Magnetic moments of Ca2FeAl2O6 (P1)

The starting structure is that of Tl2Ba2CuO6 (Cmce), with Cu replaced by Fe, Ba replaced by Ca, and Tl replaced by Al.

VASP relaxed the atoms and the lattice in PBE+U, with PBE PAW potentials (O, Al, Ca_pv, Fe_pv), a 520 eV cutoff, Gaussian smearing of 0.05 eV, U = 5.3 eV on Fe d and 4×4×4 k-points along the computed cell's own vectors. r2SCAN was run once at that geometry, with no U, from the same starting spins. The spins are collinear and spin–orbit coupling is left out, so no moment has an orbital part. An atom's moment is the part within a sphere round it, so the atoms' moments needn't add up to the cell's. In a test, such moments on V to Ni lay typically 0.2 to 0.4 μB from measured ordered moments. In a test, a search of spin orders like the one below ended with antiparallel spins for three in four known antiferromagnets, and with parallel ones for seven in eight ferromagnets.

Computing times, on virtual CPUs of a shared Intel Xeon server
Method | k-points | Work | Runs | Total CPU time
PBE+U (VASP) | 4×4×4 | 1 cell of 22 atoms, relaxed | 46 | 52 h
r2SCAN (VASP) | 4×4×4 | 1 cell of 22 atoms, fixed geometry | 1 | 96 min
A total includes any relaxation, mostly from another method's geometry, and further runs for band edges, spin states, other properties or references, whose cells and meshes can differ.

The atoms moved far, or the cell changed much in shape, as it relaxed. So its bonds may not be those of the starting structure. In a metal, r2SCAN tends to overstate moments. The PBE+U formation energy is against the pure elements, each relaxed by the same method but with no U on Fe. It includes the fitted corrections of Wang et al. (2021) that the Materials Project uses: −0.687 eV for each O and −2.256 eV for each Fe. In a test on known compounds, such values lay typically 0.05 eV per atom from measured enthalpies, and over 0.18 in one case of ten. It doesn't show whether the crystal is stable against other compounds.

The crystal is triclinic, P1 (No. 1), with a = 5.318 Å, b = 5.520 Å, c = 9.956 Å, α = 89.6°, β = 76.8°, γ = 89.9°. These and the sites are of the conventional cell, and the computed one has 22 atoms.

Element | Site | Position | Spin moment in PBE+U (μB) | Spin moment in r2SCAN (μB)
O | 1a | 0.1303, 0.3707, 0.5507 | 0.00 | 0.00
O | 1a | 0.6691, 0.6308, 0.4523 | 0.00 | 0.00
O | 1a | 0.1685, 0.8728, 0.4531 | 0.00 | 0.00
O | 1a | 0.6311, 0.1311, 0.5491 | 0.00 | 0.00
O | 1a | 0.3465, 0.4547, 0.2609 | 0.01 | 0.02
O | 1a | 0.6732, 0.5495, 0.7424 | 0.01 | 0.02
O | 1a | 0.1767, 0.9499, 0.7441 | 0.02 | 0.03
O | 1a | 0.8462, 0.0484, 0.2584 | 0.02 | 0.03
O | 1a | 0.2945, 0.7995, 0.0255 | 0.04 | 0.11
O | 1a | 0.2297, 0.3010, 0.9839 | 0.04 | 0.11
O | 1a | 0.7983, 0.7014, 0.0165 | 0.04 | 0.11
O | 1a | 0.7329, 0.2027, 0.9762 | 0.04 | 0.10
Al | 1a | 0.3374, 0.5730, 0.4199 | 0.00 | 0.00
Al | 1a | 0.7690, 0.4292, 0.5813 | 0.00 | 0.00
Al | 1a | 0.2696, 0.0712, 0.5819 | 0.00 | 0.00
Al | 1a | 0.8374, 0.9313, 0.4189 | 0.00 | 0.00
Ca | 1a | 0.9635, 0.4747, 0.1666 | 0.00 | 0.00
Ca | 1a | 0.0654, 0.5292, 0.8329 | 0.00 | 0.00
Ca | 1a | 0.5679, 0.9608, 0.8348 | 0.00 | −0.01
Ca | 1a | 0.4600, 0.0419, 0.1656 | 0.00 | −0.01
Fe | 1a | 0.5142, 0.5014, 0.9998 | 3.62 | 3.40
Fe | 1a | 0.0141, 0.0011, 0.0003 | 3.62 | 3.43

Net spin moment of the 22-atom cell: PBE+U gives 7.62 μB, r2SCAN gives 7.53 μB
Formation energy: PBE+U gives −2.877 eV/atom
Volume: PBE+U gives 12.94 Å³ per atom

In PBE+U the state given has parallel spins, and no gap or one of under 0.1 eV. Its spins started with sizes of 5 μB on Fe. The crystal was first relaxed from a start with parallel spins, and one other pattern of signs was then tried at that geometry. The first state was taken further. The other had antiparallel spins that cancel, and lay 159 meV per atom of Fe above it. An order that wasn't tried may lie lower. While the symmetry was kept, the lowest of these states had partly filled d levels and no gap. So it was relaxed again with no symmetry, which lets the d orbitals fill otherwise. That lowered it by 93 meV per atom, and gave the structure and values here. The orders weren't compared again. Any distortions of under 0.02 Å were then averaged out. The crystal started in the space group Cmce and ended in P1. That change may belong to this one state at 0 K, and need not be seen in a sample.